Relaxed structures: TeO2Br2

In TeO2Br2, every Te atom was replaced by Se or W. Each began in the structure of TeO2Br2, and the atoms and the lattice relaxed within its symmetry.

TeO2Br2 (P4/mmm), unstable to distortion according to a learned potential, relaxed in r2SCAN (VASP):
{"group": "P4/mmm", "cell": {"a": 3.834, "c": 8.197}, "sites": [["Br", "2g", 0, 0, 0.3082], ["O", "2f", 0, 0.5, 0], ["Te", "1a", 0, 0, 0]]}

TeO2Br2 (P4/mmm), unstable to distortion according to a learned potential, relaxed in PBEsol (VASP):
{"group": "P4/mmm", "cell": {"a": 3.879, "c": 7.982}, "sites": [["Br", "2g", 0, 0, 0.3224], ["O", "2f", 0, 0.5, 0], ["Te", "1a", 0, 0, 0]]}

TeO2Br2 (P4/mmm), unstable to distortion according to a learned potential, relaxed in mBEEF (VASP):
{"group": "P4/mmm", "cell": {"a": 3.836, "c": 8.311}, "sites": [["Br", "2g", 0, 0, 0.3019], ["O", "2f", 0, 0.5, 0], ["Te", "1a", 0, 0, 0]]}

SeO2Br2 (P4/mmm), unstable to distortion according to a learned potential, relaxed in r2SCAN (VASP):
{"group": "P4/mmm", "cell": {"a": 3.682, "c": 7.837}, "sites": [["Br", "2g", 0, 0, 0.3399], ["O", "2f", 0, 0.5, 0], ["Se", "1a", 0, 0, 0]]}

SeO2Br2 (P4/mmm), unstable to distortion according to a learned potential, relaxed in PBEsol (VASP):
{"group": "P4/mmm", "cell": {"a": 3.711, "c": 7.806}, "sites": [["Br", "2g", 0, 0, 0.3416], ["O", "2f", 0, 0.5, 0], ["Se", "1a", 0, 0, 0]]}

SeO2Br2 (P4/mmm), unstable to distortion according to a learned potential, relaxed in mBEEF (VASP):
{"group": "P4/mmm", "cell": {"a": 3.714, "c": 7.988}, "sites": [["Br", "2g", 0, 0, 0.3496], ["O", "2f", 0, 0.5, 0], ["Se", "1a", 0, 0, 0]]}

WO2Br2 (P4/mmm), relaxed in r2SCAN (VASP):
{"group": "P4/mmm", "cell": {"a": 3.791, "c": 8.74}, "sites": [["Br", "2g", 0, 0, 0.2826], ["O", "2f", 0, 0.5, 0], ["W", "1a", 0, 0, 0]]}

WO2Br2 (P4/mmm), relaxed in PBEsol (VASP):
{"group": "P4/mmm", "cell": {"a": 3.788, "c": 8.703}, "sites": [["Br", "2g", 0, 0, 0.2831], ["O", "2f", 0, 0.5, 0], ["W", "1a", 0, 0, 0]]}

WO2Br2 (P4/mmm), relaxed in mBEEF (VASP):
{"group": "P4/mmm", "cell": {"a": 3.776, "c": 8.66}, "sites": [["Br", "2g", 0, 0, 0.2845], ["O", "2f", 0, 0.5, 0], ["W", "1a", 0, 0, 0]]}

SeO2Br2 (P4/mmm), held on the lattice of TeO2Br2, relaxed in r2SCAN (VASP):
{"group": "P4/mmm", "cell": {"a": 3.834, "c": 8.209}, "sites": [["Br", "2g", 0, 0, 0.356], ["O", "2f", 0, 0.5, 0], ["Se", "1a", 0, 0, 0]]}

SeO2Br2 (P4/mmm), held on the lattice of TeO2Br2, relaxed in PBEsol (VASP):
{"group": "P4/mmm", "cell": {"a": 3.879, "c": 7.981}, "sites": [["Br", "2g", 0, 0, 0.349], ["O", "2f", 0, 0.5, 0], ["Se", "1a", 0, 0, 0]]}

SeO2Br2 (P4/mmm), held on the lattice of TeO2Br2, relaxed in mBEEF (VASP):
{"group": "P4/mmm", "cell": {"a": 3.837, "c": 8.312}, "sites": [["Br", "2g", 0, 0, 0.3604], ["O", "2f", 0, 0.5, 0], ["Se", "1a", 0, 0, 0]]}
